Relaxed structures: PtSi

In PtSi, every Pt atom was replaced by Co, Pd or Hf. Each began in the structure of PtSi, and the atoms and the lattice relaxed within its symmetry.

CoSi (Pnma), spin-polarized, relaxed in PBE (VASP):
{"group": "Pnma", "cell": {"a": 5.332, "b": 2.914, "c": 5.999}, "sites": [["Co", "4c", 0.004, 0.25, 0.8023], ["Si", "4c", 0.1884, 0.25, 0.4411]]}

HfSi (Cmcm), relaxed in PBE (VASP):
{"group": "Cmcm", "cell": {"a": 3.741, "b": 6.457, "c": 6.655}, "sites": [["Hf", "4b", 0, 0.5, 0], ["Si", "4c", 0, 0.1662, 0.75]]}

HfSi (Pnma), held on the lattice of PtSi, relaxed in PBE (VASP):
{"group": "Pnma", "cell": {"a": 5.656, "b": 3.636, "c": 5.978}, "sites": [["Hf", "4c", 0.1477, 0.25, 0.873], ["Si", "4c", 0.0439, 0.25, 0.3775]]}
